Relaxed structures: HfZrGe2S2

One point defect at a time was put into HfZrGe2S2: S-on-Ge antisite; Zr vacancy; Hf vacancy. The perfect cell has 24 atoms. Its lattice was held, and the atoms relaxed.

HfZrGe2S2 (P4mm), relaxed in PBE (GPAW):
{"group": "P4mm", "cell": {"a": 3.644, "c": 8.023}, "sites": [["Ge", "2c", 0, 0.5, 0.999], ["Hf", "1a", 0, 0, 0.7241], ["S", "1a", 0, 0, 0.3808], ["S", "1b", 0.5, 0.5, 0.6213], ["Zr", "1b", 0.5, 0.5, 0.2757]]}

A neutral S-on-Ge antisite in HfZrGe2S2 (P4mm), 24-atom cell, relaxed in PBE (GPAW):
{"group": "Imm2", "cell": {"a": 7.287, "b": 7.287, "c": 16.046}, "sites": [["Ge", "2a", 0, 0, 0.502], ["Ge", "2a", 0, 0, 0.9989], ["Ge", "2b", 0, 0.5, 0.5005], ["Ge", "8e", 0.2463, 0.2537, 0.5005], ["Hf", "4d", 0, 0.2471, 0.1356], ["Hf", "4d", 0, 0.2505, 0.6387], ["S", "2b", 0, 0.5, 0.0011], ["S", "4c", 0.2476, 0.5, 0.1877], ["S", "4c", 0.2488, 0, 0.1897], ["S", "4d", 0, 0.2487, 0.3092], ["S", "4d", 0, 0.2522, 0.8109], ["Zr", "4c", 0.2471, 0, 0.3646], ["Zr", "4c", 0.2492, 0.5, 0.3614]]}

A neutral Zr vacancy in HfZrGe2S2 (P4mm), 24-atom cell, relaxed in PBE (GPAW):
{"group": "I4mm", "cell": {"a": 7.287, "c": 16.046}, "sites": [["Ge", "8d", 0, 0.2479, 0.7484], ["Ge", "8d", 0, 0.2508, 0.2509], ["Hf", "8c", 0.2492, 0.2492, 0.3922], ["S", "2a", 0, 0, 0.4394], ["S", "2a", 0, 0, 0.9378], ["S", "4b", 0, 0.5, 0.4408], ["S", "8c", 0.2454, 0.2454, 0.0599], ["Zr", "2a", 0, 0, 0.1054], ["Zr", "4b", 0, 0.5, 0.1087]]}

A neutral Hf vacancy in HfZrGe2S2 (P4mm), 24-atom cell, relaxed in PBE (GPAW):
{"group": "I4mm", "cell": {"a": 7.287, "c": 16.046}, "sites": [["Ge", "8d", 0, 0.2479, 0.0023], ["Ge", "8d", 0, 0.2504, 0.4998], ["Hf", "2a", 0, 0, 0.645], ["Hf", "4b", 0, 0.5, 0.1416], ["S", "2a", 0, 0, 0.3105], ["S", "2a", 0, 0, 0.8117], ["S", "4b", 0, 0.5, 0.3086], ["S", "8c", 0.2446, 0.2446, 0.6885], ["Zr", "8c", 0.2489, 0.2489, 0.358]]}
